Computed properties of PbSnNSb (P3m1)

PbSnNSb was built from PbTiNAs (P3m1; itself made from InN by substitution) by replacing Ti by V, then replacing V by Zr, then replacing As by Sb, then replacing Zr by Sn.

Method
We optimised the atoms and lattice with plane-wave PBE in VASP, keeping the symmetry. We then ran LAK (VASP) on the result. For comparison we relaxed it with the machine-learned potential PET-OMat-S.

Computing times, on virtual CPUs of a shared server
Method | k-points | One run
PBE (VASP) | 13×13×4 | 2.8 min on 1 CPU
LAK (VASP) | 13×13×4 | 8.4 min on 2 CPUs
PET-OMat-S | n/a | under 1 s on 1 CPU
One run is the wall time to compute the 4-atom cell from scratch, at fixed geometry with those k-points, plus any analysis of its bands, orbitals and charges, which differs between methods.

A machine-learned potential finds that this structure, once disturbed, distorts and gains at least 19 meV per atom. The density of states is a broadened average over interpolated bands, and can be 20% or more from the value at the Fermi level itself. The Fermi velocity is from interpolated bands, which at times puts it 10 to 20% too low.

Structure
The crystal is trigonal (P3m1). Its primitive cell in fractional coordinates:
a, b, c = 3.429, 3.429, 9.541 Å; α, β, γ = 90°, 90°, 120°
N 0.6667 0.3333 0.3824
Sn 0 0 0.4753
Sb 0 0 0.7834
Pb 0.6667 0.3333 0.1189

Stability
At 0 K, PET-OMat-S finds it unstable, with imaginary vibration in a supercell of 64 atoms (down to 60i cm⁻¹). In PBE it is unstable against its elements.

Properties
Property | PBE | PET-OMat-S | LAK
Formation energy (eV/atom) | 0.199 | 0.203 | n/a
Volume per atom (Å³) | 24.29 | 24.40 | n/a
Bulk modulus (GPa) | n/a | 38 | n/a
Density of states at E_F (states/eV per atom) | 0.31 | n/a | 0.28
Mean Fermi velocity (10⁵ m/s) | 10.0 | n/a | 11.2

It has no band gap in PBE.